MgSnPAs (Cc)

MgSnPAs was built from BeSnPAs (Cc) by replacing Be by Mg.

The geometry is from HSE06 (our DFT code, 420 eV cutoff) under symmetry constraints. Single-point runs followed with PBEsol+SOC (GPAW). Values from r2SCAN (our DFT code) and the machine-learned potential PET-OMat-S follow a separate relaxation.

Computing times, on virtual CPUs of a shared AMD EPYC server
Method | k-points | One run
HSE06 (our DFT code) | 5×5×5 | 79 s on 4 CPUs
r2SCAN (our DFT code) | 5×5×5 | 91 s on 1 CPU
PBEsol+SOC (GPAW) | 5×5×5 | not given
LAK (VASP) | 5×5×5 | not given
TASK (VASP) | 5×5×5 | not given
B3PW91 (VASP) | 3×3×3 | not given
PET-OMat-S | n/a | under 1 s on 1 CPU
One run is the wall time to compute the 8-atom cell from scratch, at fixed geometry with those k-points, plus any analysis of its bands, orbitals and charges, which differs between methods. Semilocal runs correct the energies, forces and stresses of B3PW91 (VASP) for a coarse k-mesh, and a single run's time leaves them out.

The formation energy's elemental references include orthorhombic P.

Property | Method and value
Band gap (eV) | HSE06 gives 1.65, r2SCAN gives 1.34, PBEsol+SOC gives 0.79
Formation energy (eV/atom) | HSE06 gives −0.392, r2SCAN gives −0.416, PET-OMat-S gives −0.315
Volume per atom (Å³) | HSE06 gives 26.25, r2SCAN gives 26.29, PET-OMat-S gives 27.02
Bulk modulus (GPa) | PET-OMat-S gives 50
Harmonic-mean electron mass (m_e) | r2SCAN gives 0.127
Harmonic-mean hole mass (m_e) | r2SCAN gives 0.26
Shear modulus (GPa) | PET-OMat-S gives 26
Debye temperature from elasticity (K) | PET-OMat-S gives 288

In HSE06 the gap is direct.

At 0 K, HSE06 finds no imaginary vibration at the zone centre.

The crystal is monoclinic (Cc). Its primitive cell in POSCAR format:
MgSnPAs
1.0
4.2394 -4.24 -0.0233
4.2394 4.24 -0.0233
-4.2403 0 5.8654
Mg P As Sn
2 2 2 2
Direct
0.884 0.1172 0.0001
0.1172 0.884 0.5001
0.0086 0.7512 0.7495
0.7512 0.0086 0.2495
0.2576 0.5091 0.2504
0.5091 0.2576 0.7504
0.6401 0.3828 0.4999
0.3828 0.6401 0.9999

Mg has 2 As at 2.62 to 2.63 and 2 P at 2.54 to 2.55 Å; Sn has 2 As at 2.60 to 2.61 and 2 P at 2.52 Å.